Relaxed structures: TiCo2NiSi4

In TiCo2NiSi4, every Ni atom was replaced by Ru, Pd or Pt. Each began in the structure of TiCo2NiSi4, and the atoms and the lattice relaxed within its symmetry.

TiCo2NiSi4 (Pm), relaxed in r2SCAN (VASP):
{"group": "Pm", "cell": {"a": 5.589, "b": 2.89, "c": 6.184, "beta": 91.16}, "sites": [["Co", "1a", 0.0141, 0, 0.2015], ["Co", "1b", 0.5098, 0.5, 0.6733], ["Ni", "1b", 0.9716, 0.5, 0.814], ["Si", "1a", 0.1822, 0, 0.5963], ["Si", "1a", 0.6729, 0, 0.9369], ["Si", "1b", 0.3103, 0.5, 0.0193], ["Si", "1b", 0.8483, 0.5, 0.4462], ["Ti", "1a", 0.4909, 0, 0.3125]]}

TiCo2PdSi4 (Pm), relaxed in r2SCAN (VASP):
{"group": "Pm", "cell": {"a": 5.897, "b": 2.881, "c": 6.278, "beta": 102.34}, "sites": [["Co", "1a", 0.0324, 0, 0.7486], ["Co", "1b", 0.4523, 0.5, 0.3448], ["Pd", "1b", 0.973, 0.5, 0.1328], ["Si", "1a", 0.1859, 0, 0.4439], ["Si", "1a", 0.6271, 0, 0.1457], ["Si", "1b", 0.314, 0.5, 0.9381], ["Si", "1b", 0.831, 0.5, 0.5076], ["Ti", "1a", 0.5844, 0, 0.7385]]}

TiCo2PtSi4 (Pm), unstable to distortion according to a learned potential, relaxed in PBEsol (VASP):
{"group": "Pm", "cell": {"a": 5.49, "b": 3.199, "c": 6.117, "beta": 91.11}, "sites": [["Co", "1a", 0.997, 0, 0.7841], ["Co", "1b", 0.4984, 0.5, 0.3314], ["Pt", "1b", 0.9835, 0.5, 0.183], ["Si", "1a", 0.1889, 0, 0.4276], ["Si", "1a", 0.6505, 0, 0.0861], ["Si", "1b", 0.3069, 0.5, 0.9349], ["Si", "1b", 0.8486, 0.5, 0.5612], ["Ti", "1a", 0.5262, 0, 0.6919]]}

TiCo2PtSi4 (Pm), unstable to distortion according to a learned potential, relaxed in r2SCAN (VASP):
{"group": "Pm", "cell": {"a": 5.444, "b": 3.262, "c": 6.152, "beta": 90.94}, "sites": [["Co", "1a", 0.999, 0, 0.7788], ["Co", "1b", 0.4971, 0.5, 0.3268], ["Pt", "1b", 0.9837, 0.5, 0.1865], ["Si", "1a", 0.1861, 0, 0.4244], ["Si", "1a", 0.6506, 0, 0.0862], ["Si", "1b", 0.3121, 0.5, 0.9406], ["Si", "1b", 0.8488, 0.5, 0.5637], ["Ti", "1a", 0.5225, 0, 0.6932]]}
